Computed properties of CsGeBi (P63mc)

CsGeBi was derived from RbSnBi (P63mc) by replacing Sn by Ge, then replacing Rb by Cs.

VASP relaxed the cell in r2SCAN, with PBE PAW potentials (Ge_d, Cs_sv, Bi_d), a 500 eV cutoff, Gaussian smearing of 0.1 eV. A copy was also relaxed with PBEsol (VASP), the machine-learned potential PET-OMat-S and GAM (VASP).

Computing times, on virtual CPUs of a shared Intel Xeon server
Method | k-points | One run
r2SCAN (VASP) | 7×7×2 | not given
r2SCAN (GPAW) | 7×7×2 | 4.5 min on 2 CPUs
PBEsol (VASP) | 7×7×2 | not given
GAM (VASP) | 7×7×2 | not given
SCAN (VASP) | 7×7×2 | not given
HSE06 (VASP) | 10×10×4 | not given
PET-OMat-S | n/a | under 1 s on 1 CPU
One run is the wall time to compute the 6-atom cell from scratch, at fixed geometry with those k-points, plus any analysis of its bands, orbitals and charges, which differs between methods. HSE06 (VASP) takes its exact exchange from every second k-point along each axis.

Spin-orbit coupling is left out of the properties listed below, though the crystal holds Bi. GAM is a nonseparable gradient functional of the Minnesota family, made for molecules, including those with transition metals. GAM typically makes a semiconductor's gap 0.7 eV too narrow.

The crystal is hexagonal (P63mc). Its primitive cell in fractional coordinates:
a, b, c = 4.364, 4.364, 14.134 Å; α, β, γ = 90°, 90°, 120°
Cs 0.3333 0.6667 0.0079
Cs 0.6667 0.3333 0.5079
Ge 0 0 0.2008
Ge 0 0 0.7008
Bi 0.3333 0.6667 0.2951
Bi 0.6667 0.3333 0.7951

Property | Method and value
Band gap (eV) | GAM gives 0.04
Formation energy (eV/atom) | r2SCAN gives −0.235, PBEsol gives −0.180, PET-OMat-S gives −0.141, GAM gives −0.109
Volume per atom (Å³) | r2SCAN gives 38.84, PBEsol gives 37.37, PET-OMat-S gives 40.48, GAM gives 43.65
Bulk modulus (GPa) | PET-OMat-S gives 17

At 0 K, PET-OMat-S finds no imaginary vibration in a supercell of 24 atoms.